Relaxed structures: GeSi6

In GeSi6, one Ge atom in 4 (site 1 of 2) was replaced by Sn or Sb. All runs used one cell of 28 atoms, in which the atoms and the lattice relaxed.

GeSi6 (P1), relaxed in PBEsol (GPAW):
28
Lattice="-6.4137 1.937 -0.0021 0.0006 7.7501 -0.0003 1.1629 3.8755 -11.5394" pbc="T T T"
Si -1.167 7.75 -11.129
Si -1.167 11.625 -11.13
Si -3.491 7.75 -10.717
Si -3.49 11.625 -10.717
Si -4.079 5.813 -9.498
Si -4.079 9.688 -9.498
Si 0.015 3.875 -9.098
Si 0.016 7.75 -9.098
Ge -0.582 5.813 -7.824
Ge -0.582 9.688 -7.825
Si -2.955 5.813 -7.427
Si -2.955 9.688 -7.427
Si -3.507 3.875 -6.197
Si -3.506 7.75 -6.198
Si -5.813 3.875 -5.731
Si -5.813 7.75 -5.731
Si 0.005 3.875 -4.521
Si 0.005 7.75 -4.521
Si -2.32 3.875 -4.166
Si -2.32 7.75 -4.166
Ge -2.919 5.812 -2.894
Ge -2.919 9.688 -2.894
Si -5.285 5.812 -2.453
Si -5.285 9.687 -2.454
Si -5.833 3.875 -1.221
Si -5.833 7.75 -1.222
Si -1.737 1.937 -0.798
Si -1.737 5.812 -0.799

Sn substituting for Ge (site 1 of 2) in GeSi6 (P1), 1 in 4, relaxed in PBEsol (GPAW):
28
Lattice="-6.4455 1.9467 -0.0011 0.0012 7.7908 0.0001 1.1706 3.8954 -11.6019" pbc="T T T"
Si -1.172 7.808 -11.221
Si -1.165 11.668 -11.249
Si -3.497 7.792 -10.754
Si -3.476 11.685 -10.798
Si -4.101 5.823 -9.572
Si -4.071 9.758 -9.564
Si 0.028 3.809 -9.233
Si 0.051 7.876 -9.217
Sn -0.589 5.842 -7.857
Ge -0.585 9.738 -7.87
Si -2.973 9.74 -7.473
Si -3.106 5.841 -7.438
Si -3.55 3.874 -6.219
Si -3.526 7.81 -6.205
Si -5.856 3.882 -5.751
Si -5.797 7.803 -5.625
Si 0.009 3.876 -4.513
Si 0.002 7.812 -4.489
Si -2.333 3.89 -4.198
Si -2.326 7.795 -4.179
Ge -2.93 1.952 -2.905
Ge -2.942 5.837 -2.94
Si -5.305 5.827 -2.447
Si -5.298 9.753 -2.433
Si -5.848 3.898 -1.195
Si -5.857 7.787 -1.233
Si -1.747 5.836 -0.856
Si -1.732 1.954 -0.806

Sb substituting for Ge (site 1 of 2) in GeSi6 (P1), 1 in 4, relaxed in PBEsol (GPAW) (doubtful):
28
Lattice="-6.4293 1.96 -0.0142 -0.0116 7.8014 -0.011 1.1421 3.9153 -11.5736" pbc="T T T"
Si -1.213 7.829 -11.215
Si -1.211 11.712 -11.234
Si -3.53 7.826 -10.762
Si -3.522 11.717 -10.789
Si -4.095 5.862 -9.578
Si -4.082 9.782 -9.561
Si 0.018 3.785 -9.227
Si 0.025 7.944 -9.229
Sb -0.596 5.867 -7.854
Ge -0.624 9.764 -7.827
Si -3.006 9.772 -7.469
Si -3.142 5.861 -7.428
Si -3.539 3.889 -6.202
Si -3.514 7.843 -6.208
Si -5.842 3.909 -5.74
Si -5.78 7.819 -5.603
Si -0.009 3.879 -4.504
Si -0.016 7.832 -4.5
Si -2.338 3.906 -4.183
Si -2.339 7.813 -4.176
Ge -2.932 1.964 -2.906
Ge -2.94 5.857 -2.93
Si -5.301 5.855 -2.457
Si -5.307 9.769 -2.455
Si -5.858 7.811 -1.254
Si -5.848 3.914 -1.23
Si -1.738 1.957 -0.811
Si -1.749 5.851 -0.84
